Relaxed structures: Sn3Ge13

In Sn3Ge13, one Sn atom in 6 (site 1 of 3) was replaced by Ga, In or Sb. All runs used one cell of 32 atoms, in which the atoms and the lattice relaxed.

Ga substituting for Sn (site 1 of 3) in Sn3Ge13 (Cm), 1 in 6, relaxed in r2SCAN:
32
Lattice="0 -8.2454 0 -7.094 4.1227 -0.0023 -2.3691 4.1227 -13.4712" pbc="T T T"
Ge -5.963 -1.995 -13.464
Ge -5.963 1.995 -13.464
Ga -9.345 0 -13.366
Ge -5.907 -2.025 -10.967
Sn -2.394 0 -11.023
Ge -5.907 2.025 -10.967
Ge -2.359 -4.123 -10.935
Ge -7.005 4.123 -10.246
Ge -3.569 -2.145 -10.089
Ge -7.12 0 -10.076
Ge -3.569 2.145 -10.089
Ge -3.519 -2.01 -7.629
Ge -7.108 0 -7.613
Ge -3.519 2.01 -7.629
Sn -7.178 4.123 -7.642
Ge -4.731 0 -6.862
Ge -1.218 -6.097 -6.707
Ge -1.218 -2.148 -6.707
Sn -4.646 -4.123 -6.626
Ge -1.185 -6.162 -4.208
Ge -1.185 -2.083 -4.208
Sn -4.747 0 -4.247
Ge -4.737 -4.123 -4.034
Ge -2.274 0 -3.44
Ge -2.367 -4.123 -3.302
Ge -5.956 -2.12 -3.287
Ge -5.956 2.12 -3.287
Ge -2.378 -4.123 -0.838
Ge -5.951 -2.1 -0.822
Sn -2.305 0 -0.821
Ge -5.951 2.1 -0.822
Ge -7.083 0 -0.154

Ga substituting for Sn (site 1 of 3) in Sn3Ge13 (Cm), 1 in 6, relaxed in PBEsol:
32
Lattice="0 -8.2465 0 -7.0826 4.1232 -0.0022 -2.365 4.1232 -13.4627" pbc="T T T"
Ge -5.953 -1.995 -13.457
Ge -5.953 1.995 -13.457
Ga -9.324 0 -13.354
Ge -5.898 -2.021 -10.962
Sn -2.391 0 -11.014
Ge -5.898 2.021 -10.962
Ge -2.355 -4.123 -10.927
Ge -6.989 4.123 -10.244
Ge -3.563 -2.146 -10.083
Ge -7.107 0 -10.07
Ge -3.563 2.146 -10.083
Ge -3.514 -2.01 -7.624
Ge -7.097 0 -7.609
Ge -3.514 2.01 -7.624
Sn -7.171 4.123 -7.642
Ge -4.724 0 -6.855
Ge -1.215 -6.096 -6.702
Ge -1.215 -2.15 -6.702
Sn -4.64 -4.123 -6.619
Ge -1.183 -6.16 -4.206
Ge -1.183 -2.086 -4.206
Sn -4.739 0 -4.242
Ge -4.73 -4.123 -4.029
Ge -2.265 0 -3.437
Ge -2.361 -4.123 -3.301
Ge -5.947 -2.119 -3.285
Ge -5.947 2.119 -3.285
Ge -2.377 -4.123 -0.839
Ge -5.945 -2.1 -0.822
Sn -2.3 0 -0.82
Ge -5.945 2.1 -0.822
Ge -7.073 0 -0.153

In substituting for Sn (site 1 of 3) in Sn3Ge13 (Cm), 1 in 6, relaxed in r2SCAN:
32
Lattice="0 -8.2939 0 -7.1231 4.147 0.0045 -2.3657 4.147 -13.5522" pbc="T T T"
Ge -5.968 -1.994 -13.529
Ge -5.968 1.994 -13.529
In -9.354 0 -13.399
Sn -2.389 0 -11.082
Ge -5.929 -2.042 -11.011
Ge -5.929 2.042 -11.011
Ge -2.38 -4.147 -10.844
Ge -7.031 4.147 -10.295
Ge -3.588 -2.133 -10.11
Ge -7.133 0 -10.099
Ge -3.588 2.133 -10.11
Sn -7.198 4.147 -7.674
Ge -3.529 -2.018 -7.645
Ge -7.122 0 -7.632
Ge -3.529 2.018 -7.645
Ge -4.741 0 -6.902
Ge -1.218 -6.138 -6.759
Ge -1.218 -2.156 -6.759
Sn -4.667 -4.147 -6.673
Sn -4.755 0 -4.305
Ge -1.181 -6.193 -4.247
Ge -1.181 -2.101 -4.247
Ge -4.747 -4.147 -4.067
Ge -2.276 0 -3.499
Ge -2.372 -4.147 -3.335
Ge -5.964 -2.121 -3.342
Ge -5.964 2.121 -3.342
Ge -2.385 -4.147 -0.862
Ge -5.932 -2.024 -0.889
Sn -2.41 0 -0.892
Ge -5.932 2.024 -0.889
Ge -7.117 0 -0.142

In substituting for Sn (site 1 of 3) in Sn3Ge13 (Cm), 1 in 6, relaxed in PBEsol:
32
Lattice="0 -8.2858 0 -7.1087 4.1429 0.0001 -2.3693 4.1429 -13.5459" pbc="T T T"
Ge -5.967 -1.989 -13.523
Ge -5.967 1.989 -13.523
In -9.34 0 -13.392
Sn -2.392 0 -11.075
Ge -5.924 -2.036 -11.009
Ge -5.924 2.036 -11.009
Ge -2.382 -4.143 -10.838
Ge -7.022 4.143 -10.297
Ge -3.589 -2.13 -10.106
Ge -7.124 0 -10.097
Ge -3.589 2.13 -10.106
Sn -7.188 4.143 -7.678
Ge -3.526 -2.016 -7.643
Ge -7.11 0 -7.633
Ge -3.526 2.016 -7.643
Ge -4.735 0 -6.899
Ge -1.218 -6.13 -6.756
Ge -1.218 -2.155 -6.756
Sn -4.662 -4.143 -6.67
Sn -4.746 0 -4.304
Ge -1.181 -6.183 -4.248
Ge -1.181 -2.103 -4.248
Ge -4.74 -4.143 -4.067
Ge -2.268 0 -3.498
Ge -2.369 -4.143 -3.336
Ge -5.955 -2.118 -3.345
Ge -5.955 2.118 -3.345
Ge -2.382 -4.143 -0.865
Ge -5.925 -2.022 -0.893
Sn -2.404 0 -0.894
Ge -5.925 2.022 -0.893
Ge -7.107 0 -0.143

Sb substituting for Sn (site 1 of 3) in Sn3Ge13 (Cm), 1 in 6, relaxed in r2SCAN:
32
Lattice="0 -8.338 0 -7.2006 4.169 0.0111 -2.3792 4.169 -13.4677" pbc="T T T"
Ge -6 -1.977 -13.417
Sb -9.5 0 -13.36
Ge -6 1.977 -13.417
Sn -2.385 0 -10.986
Ge -5.986 -2.065 -10.913
Ge -5.986 2.065 -10.913
Ge -2.382 -4.169 -10.713
Ge -7.093 4.169 -10.208
Ge -3.63 -2.126 -10.064
Ge -7.167 0 -10.053
Ge -3.63 2.126 -10.064
Ge -3.551 -2.038 -7.585
Ge -7.206 0 -7.575
Ge -3.551 2.038 -7.585
Sn -7.268 4.169 -7.589
Ge -4.792 0 -6.883
Ge -1.226 -6.171 -6.726
Ge -1.226 -2.167 -6.726
Sn -4.712 -4.169 -6.64
Sn -4.804 0 -4.253
Ge -1.197 -6.221 -4.216
Ge -1.197 -2.117 -4.216
Ge -4.786 -4.169 -4.032
Ge -2.289 0 -3.518
Ge -2.395 -4.169 -3.336
Ge -6.04 -2.152 -3.349
Ge -6.04 2.152 -3.349
Ge -2.409 -4.169 -0.868
Ge -5.937 -1.996 -0.874
Sn -2.529 0 -0.9
Ge -5.937 1.996 -0.874
Ge -0.027 -4.169 -0.127

Sb substituting for Sn (site 1 of 3) in Sn3Ge13 (Cm), 1 in 6, relaxed in PBEsol:
32
Lattice="0 -8.3293 0 -7.1947 4.1646 0.013 -2.3737 4.1646 -13.4393" pbc="T T T"
Ge -5.99 -1.972 -13.387
Ge -5.99 1.972 -13.387
Sb -9.49 0 -13.332
Sn -2.378 0 -10.958
Ge -5.977 -2.061 -10.888
Ge -5.977 2.061 -10.888
Ge -2.377 -4.165 -10.689
Ge -7.08 4.165 -10.185
Ge -3.624 -2.122 -10.043
Ge -7.156 0 -10.034
Ge -3.624 2.122 -10.043
Ge -3.547 -2.036 -7.567
Ge -7.197 0 -7.557
Ge -3.547 2.036 -7.567
Sn -7.264 4.165 -7.568
Ge -4.787 0 -6.868
Ge -1.223 -6.161 -6.713
Ge -1.223 -2.169 -6.713
Sn -4.707 -4.165 -6.625
Ge -1.196 -6.211 -4.207
Ge -1.196 -2.118 -4.207
Sn -4.8 0 -4.238
Ge -4.782 -4.165 -4.02
Ge -2.284 0 -3.515
Ge -2.391 -4.165 -3.333
Ge -6.037 -2.149 -3.343
Ge -6.037 2.149 -3.343
Ge -2.404 -4.165 -0.867
Ge -5.93 -1.992 -0.869
Sn -2.532 0 -0.898
Ge -5.93 1.992 -0.869
Ge -0.026 -4.165 -0.126
